Relaxed structures: TiTaW2Mo4

In TiTaW2Mo4, every W atom was replaced by Nb or Re. Each began in the structure of TiTaW2Mo4, and the atoms and the lattice relaxed within its symmetry.

TiTaW2Mo4 (R-3m), relaxed in r2SCAN:
{"group": "R-3m", "cell": {"a": 4.482, "c": 21.95}, "sites": [["Mo", "6c", 0, 0, 0.1252], ["Mo", "6c", 0, 0, 0.3752], ["Ta", "3a", 0, 0, 0], ["Ti", "3b", 0, 0, 0.5], ["W", "6c", 0, 0, 0.249]]}

TiTaNb2Mo4 (R-3m), relaxed in PBEsol:
{"group": "R-3m", "cell": {"a": 4.501, "c": 21.968}, "sites": [["Mo", "6c", 0, 0, 0.1252], ["Mo", "6c", 0, 0, 0.3751], ["Nb", "6c", 0, 0, 0.249], ["Ta", "3a", 0, 0, 0], ["Ti", "3b", 0, 0, 0.5]]}

TiTaRe2Mo4 (R-3m), relaxed in PBEsol:
{"group": "R-3m", "cell": {"a": 4.423, "c": 21.663}, "sites": [["Mo", "6c", 0, 0, 0.1255], ["Mo", "6c", 0, 0, 0.3755], ["Re", "6c", 0, 0, 0.2489], ["Ta", "3a", 0, 0, 0], ["Ti", "3b", 0, 0, 0.5]]}

TiTaNb2Mo4 (R-3m), held on the lattice of TiTaW2Mo4, relaxed in r2SCAN:
{"group": "R-3m", "cell": {"a": 4.482, "c": 21.95}, "sites": [["Mo", "6c", 0, 0, 0.1252], ["Mo", "6c", 0, 0, 0.3751], ["Nb", "6c", 0, 0, 0.2489], ["Ta", "3a", 0, 0, 0], ["Ti", "3b", 0, 0, 0.5]]}

TiTaNb2Mo4 (R-3m), held on the lattice of TiTaW2Mo4, relaxed in PBEsol:
{"group": "R-3m", "cell": {"a": 4.454, "c": 21.814}, "sites": [["Mo", "6c", 0, 0, 0.1253], ["Mo", "6c", 0, 0, 0.3752], ["Nb", "6c", 0, 0, 0.249], ["Ta", "3a", 0, 0, 0], ["Ti", "3b", 0, 0, 0.5]]}
